Computed properties of TiMoRu2 (Cmcm)

This crystal was built from TiTaRu2 (Cmcm; itself made from TiRu by substitution) by replacing Ta by Mo.

We optimised the atoms and lattice with plane-wave r2SCAN in our DFT code, keeping the symmetry. For comparison we relaxed it with the hybrid HSE06 (our DFT code), PBEsol (our DFT code) and the machine-learned potential PET-OMat-S.

Computing times, on virtual CPUs of a shared AMD EPYC server
Method | k-points | One run
r2SCAN (our DFT code) | 8×8×9 | 89 s on 1 CPU
r2SCAN (VASP) | 8×8×9 | not given
PBEsol (our DFT code) | 8×8×9 | 46 s on 1 CPU
OFR2 (VASP) | 8×8×9 | not given
r2SCAN+SOC (our DFT code) | 8×8×9 | 1.7 min on 2 CPUs
HSE06 (our DFT code) | 7×7×7 | 53 s on 6 CPUs
HISS (our DFT code) | 7×7×7 | 54 s on 6 CPUs
PET-OMat-S | n/a | under 1 s on 1 CPU
One run is the wall time to compute the 8-atom cell from scratch, at fixed geometry with those k-points, plus any analysis of its bands, orbitals and charges, which differs between methods.

HSE06 tends to make a metal's bands too wide and its moments too large, so a GGA is often nearer to measurement. The density of states is a broadened average over interpolated bands, and can be 20% or more from the value at the Fermi level itself.

Property | Method and value
Formation energy (eV/atom) | r2SCAN gives −0.320, HSE06 gives −0.397, PBEsol gives −0.278, PET-OMat-S gives −0.279
Volume per atom (Å³) | r2SCAN gives 14.54, HSE06 gives 14.34, PBEsol gives 14.28, PET-OMat-S gives 14.78
Bulk modulus (GPa) | PBEsol gives 262, PET-OMat-S gives 233
Density of states at E_F (states/eV per atom) | r2SCAN gives 0.83, HSE06 gives 0.57, PBEsol gives 0.89
Shear modulus (GPa) | PBEsol gives 94, PET-OMat-S gives 84
Debye temperature from elasticity (K) | PBEsol gives 421, PET-OMat-S gives 401
Highest phonon at Γ (cm⁻¹) | PBEsol gives 289, PET-OMat-S gives 273

It has no band gap in r2SCAN, and the states at the Fermi level are mainly Ru d and Mo d. It has none in HSE06 or HISS either.

At 0 K, PBEsol finds an imaginary vibration in a supercell of 96 atoms, which may only come from too few k-points.

Orthorhombic, Cmcm (No. 63), with a = 6.599 Å, b = 8.420 Å, c = 4.187 Å
Ti 4c (0, 0.140, 3/4)
Ru 8g (0.226, 0.125, 1/4)
Mo 4c (0, 0.398, 1/4)